Crystal record: YGeTaO6 (P-31m)

YGeTaO6 was modelled from YTiTaO6 (P-31c) by replacing Ti by Ge, then rearranging the Ge and Ta atoms into a pattern of space group P-31m.

Method
VASP relaxed the cell in HSE06, with PBE PAW potentials (O, Ge_d, Y_sv, Ta_pv), a 520 eV cutoff, Gaussian smearing of 0.02 eV, 25% exact exchange screened at 0.2 1/Å, and energies, forces and stresses corrected to twice the k-points along each axis by r2SCAN's change. That geometry also served for rSCAN (GPAW). A copy was also relaxed with r2SCAN (VASP) and the machine-learned potential SevenNet-l3i5.

Computing times, on virtual CPUs of a shared Intel Xeon server
Method | k-points | One run
HSE06 (VASP) | 3×3×2 | not given
r2SCAN (VASP) | 5×5×3 | not given
rSCAN (GPAW) | 5×5×3 | 21 min on 6 CPUs
SCAN+rVV10 (VASP) | 5×5×3 | not given
DD-PBE0 (VASP) | 3×3×1 | not given
HSE06+BSE (VASP) | 5×5×2 | not given
SevenNet-l3i5 | n/a | 1 s on 1 CPU
One run is the wall time to compute the 18-atom cell from scratch, at fixed geometry with those k-points, plus any analysis of its bands, orbitals and charges, which differs between methods. One run of DD-PBE0 (VASP) leaves out the run for its permittivity. Semilocal runs correct the energies, forces and stresses of HSE06 (VASP) for a coarse k-mesh, and a single run's time leaves them out. The time of a method with +BSE in its name includes its semilocal bands and screening, but not the run whose gap it borrows.

The HSE06 k-mesh is coarse, which can put its gap about 0.05 eV off.

Structure
Trigonal, P-31m (No. 162), with a = 5.105 Å, c = 9.754 Å
O 6k (0, 0.6287, 0.106), 6k (0, 0.3566, 0.389)
Ge 2c (1/3, 2/3, 0)
Ta 2d (1/3, 2/3, 1/2)
Y 2e (0, 0, 0.220)

Y has 6 O at 2.20 to 2.46 Å; Ta has 6 O at 1.97 Å; Ge has 6 O at 1.92 Å.

Properties
Property | Method and value
Band gap (eV) | HSE06 gives 4.42, r2SCAN gives 3.22, rSCAN gives 3.38
Formation energy (eV/atom) | HSE06 gives −2.812, r2SCAN gives −2.942, SevenNet-l3i5 gives −2.664
Volume per atom (Å³) | HSE06 gives 12.23, r2SCAN gives 12.27, SevenNet-l3i5 gives 12.65
Bulk modulus (GPa) | SevenNet-l3i5 gives 136
Harmonic-mean electron mass (m_e) | r2SCAN gives 2.047

In HSE06 the gap is indirect. Excitons were added by the Bethe-Salpeter equation (HSE06+BSE, in VASP), on PBEsol bands moved rigidly to the gap of HSE06. The equation's k-mesh and limited bands can put its refractive index 5% off, or 10% near the absorption edge. HSE06's gap is often 1 to 3 eV too narrow in a wide-gap crystal, and about 1 eV in a thin film, which puts the excitons too low by as much, and an index up to 15% too high. In HSE06+BSE, the mean refractive index at 589 nm is 2.16.

Stability
At 0 K, SevenNet-l3i5 finds a vibration that is very soft or unstable. In HSE06 another ordering, of space group P-31c, lies 18 meV/atom lower.